Relaxed structures: PdNi3Sn4

Biaxial strain was applied to PdNi3Sn4 in the (100) plane. Positive strain is tensile. Indices refer to the conventional cell of the ordered crystal (Pm). The atoms and the rest of the lattice relaxed, so that the only stress is the imposed one.

PdNi3Sn4 (Pm), relaxed in PBEsol (VASP):
{"group": "Pm", "cell": {"a": 5.944, "b": 3.81, "c": 5.999, "beta": 90.02}, "sites": [["Ni", "1a", 0.0187, 0, 0.8148], ["Ni", "1a", 0.5071, 0, 0.6866], ["Ni", "1b", 0.9898, 0.5, 0.1806], ["Pd", "1b", 0.4883, 0.5, 0.3186], ["Sn", "1a", 0.1781, 0, 0.4044], ["Sn", "1a", 0.7021, 0, 0.0885], ["Sn", "1b", 0.3051, 0.5, 0.8934], ["Sn", "1b", 0.8108, 0.5, 0.6132]]}

PdNi3Sn4 (Pm), +1% biaxial strain in the (100) plane, relaxed in PBEsol (VASP):
{"group": "Pm", "cell": {"a": 5.867, "b": 3.848, "c": 6.058, "beta": 90.02}, "sites": [["Ni", "1a", 0.0182, 0, 0.1892], ["Ni", "1a", 0.5069, 0, 0.3109], ["Ni", "1b", 0.9902, 0.5, 0.8151], ["Pd", "1b", 0.4889, 0.5, 0.685], ["Sn", "1a", 0.1795, 0, 0.5953], ["Sn", "1a", 0.7037, 0, 0.9114], ["Sn", "1b", 0.3036, 0.5, 0.1065], ["Sn", "1b", 0.809, 0.5, 0.3865]]}

PdNi3Sn4 (Pm), +2% biaxial strain in the (100) plane, relaxed in PBEsol (VASP):
{"group": "Pm", "cell": {"a": 5.782, "b": 3.886, "c": 6.118, "beta": 90.06}, "sites": [["Ni", "1a", 0.0175, 0, 0.1943], ["Ni", "1a", 0.5069, 0, 0.3073], ["Ni", "1b", 0.9904, 0.5, 0.8104], ["Pd", "1b", 0.4896, 0.5, 0.689], ["Sn", "1a", 0.1814, 0, 0.5949], ["Sn", "1a", 0.7058, 0, 0.9114], ["Sn", "1b", 0.3015, 0.5, 0.1061], ["Sn", "1b", 0.8069, 0.5, 0.3866]]}

PdNi3Sn4 (Pm), +3% biaxial strain in the (100) plane, relaxed in PBEsol (VASP):
{"group": "Pm", "cell": {"a": 5.674, "b": 3.924, "c": 6.178, "beta": 90.09}, "sites": [["Ni", "1a", 0.0164, 0, 0.2013], ["Ni", "1a", 0.507, 0, 0.3018], ["Ni", "1b", 0.9904, 0.5, 0.8035], ["Pd", "1b", 0.4903, 0.5, 0.6944], ["Sn", "1a", 0.1842, 0, 0.5949], ["Sn", "1a", 0.7094, 0, 0.9113], ["Sn", "1b", 0.2981, 0.5, 0.1055], ["Sn", "1b", 0.8043, 0.5, 0.3873]]}

PdNi3Sn4 (Pm), +3% biaxial strain in the (100) plane, other dimensions held, relaxed in PBEsol (VASP):
{"group": "Pm", "cell": {"a": 5.945, "b": 3.924, "c": 6.178, "beta": 90.02}, "sites": [["Ni", "1a", 0.0152, 0, 0.8041], ["Ni", "1a", 0.5046, 0, 0.695], ["Ni", "1b", 0.9926, 0.5, 0.191], ["Pd", "1b", 0.4909, 0.5, 0.3092], ["Sn", "1a", 0.1849, 0, 0.406], ["Sn", "1a", 0.7089, 0, 0.0885], ["Sn", "1b", 0.2984, 0.5, 0.8948], ["Sn", "1b", 0.8044, 0.5, 0.6115]]}
